Relaxed structures: Ti2AlC

In Ti2AlC, one Al atom in 8 was replaced by Si or Ga. All runs used one cell of 32 atoms, in which the atoms and the lattice relaxed.

Si substituting for Al in Ti2AlC (P63/mmc), 1 in 8, relaxed in PBE (GPAW):
{"group": "P-6m2", "cell": {"a": 6.131, "c": 13.615}, "sites": [["Al", "1e", "2/3", "1/3", 0], ["Al", "3j", 0.1668, 0.3336, 0], ["Al", "3k", 0.5028, 0.0056, 0.5], ["C", "2h", "1/3", "2/3", 0.2529], ["C", "6n", 0.3325, 0.1663, 0.2518], ["Si", "1b", 0, 0, 0.5], ["Ti", "2g", 0, 0, 0.1676], ["Ti", "2i", "2/3", "1/3", 0.3346], ["Ti", "6n", 0.0014, 0.5007, 0.1681], ["Ti", "6n", 0.1658, 0.3317, 0.3375]]}

Ga substituting for Al in Ti2AlC (P63/mmc), 1 in 8, relaxed in PBE (GPAW):
{"group": "P-6m2", "cell": {"a": 6.137, "c": 13.707}, "sites": [["Al", "1e", "2/3", "1/3", 0], ["Al", "3j", 0.1668, 0.3336, 0], ["Al", "3k", 0.5011, 0.0021, 0.5], ["C", "2h", "1/3", "2/3", 0.2506], ["C", "6n", 0.3331, 0.1665, 0.2506], ["Ga", "1b", 0, 0, 0.5], ["Ti", "2g", 0, 0, 0.1668], ["Ti", "2i", "2/3", "1/3", 0.3336], ["Ti", "6n", 0.0003, 0.5001, 0.1669], ["Ti", "6n", 0.1665, 0.3331, 0.3342]]}

Ga substituting for Al in Ti2AlC (P63/mmc), 1 in 8, relaxed in r2SCAN (VASP):
{"group": "P-6m2", "cell": {"a": 6.118, "c": 13.675}, "sites": [["Al", "1e", "2/3", "1/3", 0], ["Al", "3j", 0.1668, 0.3336, 0], ["Al", "3k", 0.5013, 0.0026, 0.5], ["C", "2h", "1/3", "2/3", 0.2509], ["C", "6n", 0.333, 0.1665, 0.2507], ["Ga", "1b", 0, 0, 0.5], ["Ti", "2g", 0, 0, 0.1667], ["Ti", "2i", "2/3", "1/3", 0.3339], ["Ti", "6n", 0.0004, 0.5002, 0.1668], ["Ti", "6n", 0.1665, 0.3329, 0.3348]]}
